Orthorhombic Mo2SiGe3 from first principles

Mo2SiGe3 was built from WSi2 (I4/mmm) by replacing 75% of the Si by Ge in an ordered pattern, then replacing W by Mo.

PBE: plane-wave DFT (GPAW), gave the structure
PET-OMat-S: machine-learned potential, relaxed for itself

Computing times, on virtual CPUs of a shared server
Method | k-points | One run
PBE (GPAW) | 9×9×8 | 4.6 min on 2 CPUs
r2SCAN (VASP) | 9×9×8 | not given
PET-OMat-S | n/a | under 1 s on 1 CPU
One run is the wall time to compute the 6-atom cell from scratch, at fixed geometry with those k-points, plus any analysis of its bands, orbitals and charges, which differs between methods.

The density of states is a broadened average over interpolated bands, and can be 20% or more from the value at the Fermi level itself.

The crystal is orthorhombic (Amm2). Its primitive cell in POSCAR format:
Mo2SiGe3
1.0
-1.6536 -1.6536 4.091
1.6536 1.6536 4.091
-3.306 3.306 0
Ge Si Mo
3 1 2
Direct
0.3375 0.3375 0
0.8357 0.8357 0.5
0.1631 0.1631 0.5
0.6598 0.6598 0
0.9998 0.9998 0
0.5041 0.5041 0.5

Property | Method and value
Formation energy (eV/atom) | PBE gives −0.219, PET-OMat-S gives −0.192
Volume per atom (Å³) | PBE gives 14.91, PET-OMat-S gives 14.90
Bulk modulus (GPa) | PET-OMat-S gives 163
Density of states at E_F (states/eV per atom) | PBE gives 0.19

It has no band gap in PBE, and the states at the Fermi level are mainly Mo d.

At 0 K, PET-OMat-S finds no imaginary vibration in a supercell of 48 atoms.